Tetragonal MnPdF4 from first principles

The starting structure is that of CaPdF4 (I4/mcm), with Ca replaced by Mn.

Method
VASP relaxed the atoms and the lattice in PBE+U, with PBE PAW potentials (F, Mn_pv, Pd), a 520 eV cutoff, Gaussian smearing of 0.05 eV, U = 3.9 eV on Mn d and 6×6×6 k-points along the computed cell's own vectors. r2SCAN was run once at that geometry, with no U, from the same starting spins. The spins are collinear and spin–orbit coupling is left out, so no moment has an orbital part. An atom's moment is the part within a sphere round it, so the atoms' moments needn't add up to the cell's. In a test, such moments on V to Ni lay typically 0.2 to 0.4 μB from measured ordered moments. In a test, a search of spin orders like the one below ended with antiparallel spins for three in four known antiferromagnets, and with parallel ones for seven in eight ferromagnets.

Computing times, on virtual CPUs of a shared Intel Xeon server
Method | k-points | Work | Runs | Total CPU time
PBE+U (VASP) | 6×6×6 | 1 cell of 12 atoms, relaxed | 7 | 2.1 h
r2SCAN (VASP) | 6×6×6 | 1 cell of 12 atoms, fixed geometry | 1 | 61 min
A total includes any relaxation, mostly from another method's geometry, and further runs for band edges, spin states, other properties or references, whose cells and meshes can differ.

The PBE+U formation energy is against the pure elements, each relaxed by the same method but with no U on Mn. It includes the fitted corrections of Wang et al. (2021) that the Materials Project uses: −0.462 eV for each F and −1.668 eV for each Mn. In a test on known compounds, such values lay typically 0.05 eV per atom from measured enthalpies, and over 0.18 in one case of ten. It doesn't show whether the crystal is stable against other compounds.

Results
Property | Method and value
Net spin moment of the 12-atom cell | PBE+U gives 0.00 μB, r2SCAN gives 0.00 μB
Formation energy | PBE+U gives −2.172 eV/atom
Volume | PBE+U gives 12.75 Å³ per atom

In PBE+U the state given has antiparallel spins that cancel, and a gap at the computed k-points. Its spins started with sizes of 5 μB on Mn. The crystal was first relaxed from a start with parallel spins, and two other patterns of signs were then tried at that geometry. The lower lay 6 meV per atom of Mn below the first state, so it was relaxed in its turn and is the one given. The first had parallel spins, with a net moment of 10.00 μB for this cell. So small a difference leaves the true order open. The relaxation kept the symmetry of the atoms and their starting spins. Any distortions of under 0.02 Å were then averaged out.

Structure
The crystal is tetragonal (I4/mcm). Its 12-atom cell in JSON:
{"lattice_angstrom": [[-2.6946, 2.6946, 5.2687], [2.6946, -2.6946, 5.2687], [2.6946, 2.6946, -5.2687]], "species": ["F", "F", "F", "F", "F", "F", "F", "F", "Mn", "Mn", "Pd", "Pd"], "fractional": [[0.9592, 0.4592, 0.139], [0.6798, 0.1798, 0.139], [0.0408, 0.5408, 0.861], [0.5408, 0.6798, 0.5], [0.3202, 0.8202, 0.861], [0.8202, 0.9592, 0.5], [0.4592, 0.3202, 0.5], [0.1798, 0.0408, 0.5], [0.75, 0.75, 0.0], [0.25, 0.25, 0.0], [0.0, 0.5, 0.5], [0.5, 0.0, 0.5]]}

Spin moments in μB, in the same order of atoms:
PBE+U: 0.00 0.00 0.00 0.00 0.00 0.00 0.00 0.00 4.69 −4.69 0.00 0.00
r2SCAN: 0.00 0.00 0.00 0.00 0.00 0.00 0.00 0.00 4.63 −4.63 0.00 0.00